Nb2CrMnP2 (Pmn21)

The starting structure is that of NbMnP (Pnma), with 1/2 of the Mn replaced by Cr in one ordered arrangement.

We optimised the atoms and lattice with plane-wave PBEsol in VASP, keeping the symmetry. For comparison we relaxed it with the machine-learned potential MACE-MPA-0.

Computing times, on virtual CPUs of a shared server
Method | k-points | One run
PBEsol (VASP) | 8×5×4 | 2.3 min on 8 CPUs
MACE-MPA-0 | n/a | under 1 s on 1 CPU
One run is the wall time to compute the 12-atom cell from scratch, at fixed geometry with those k-points, plus any analysis of its bands, orbitals and charges, which differs between methods.

The density of states is a broadened average over interpolated bands, and can be 20% or more from the value at the Fermi level itself. The formation energy's elemental references include antiferromagnetic fcc Mn and orthorhombic P. Bulk Nb2CrMnP2 was computed with parallel spins. At its relaxed geometry under PBEsol, one antiparallel start ends about 55 meV per magnetic atom higher, and no other order was tried.

data_Nb2CrMnP2
_symmetry_space_group_name_H-M 'Pmn21'
_symmetry_Int_Tables_number 31
_cell_length_a 3.501
_cell_length_b 6.183
_cell_length_c 7.221
_cell_angle_alpha 90
_cell_angle_beta 90
_cell_angle_gamma 90
loop_
_atom_site_label
_atom_site_fract_x
_atom_site_fract_y
_atom_site_fract_z
P1 0 0.5212 0.6301
P2 0 0.0194 0.8694
Cr1 0 0.3893 0.9406
Mn1 0 0.8923 0.5593
Nb1 0 0.7793 0.1724
Nb2 0 0.2813 0.3282

Property | Method and value
Formation energy (eV/atom) | PBEsol gives −0.879, MACE-MPA-0 gives −0.807
Spin moment per atom (μB) | PBEsol gives 0.47
Volume per atom (Å³) | PBEsol gives 13.03, MACE-MPA-0 gives 13.27
Bulk modulus (GPa) | MACE-MPA-0 gives 227
Density of states within 0.4 eV of E_F (states/eV per atom) | PBEsol gives 0.74

It has no band gap in PBEsol, and the states at the Fermi level are mainly Mn d, Cr d and Nb d.

At 0 K, MACE-MPA-0 finds no imaginary vibration in a supercell of 48 atoms.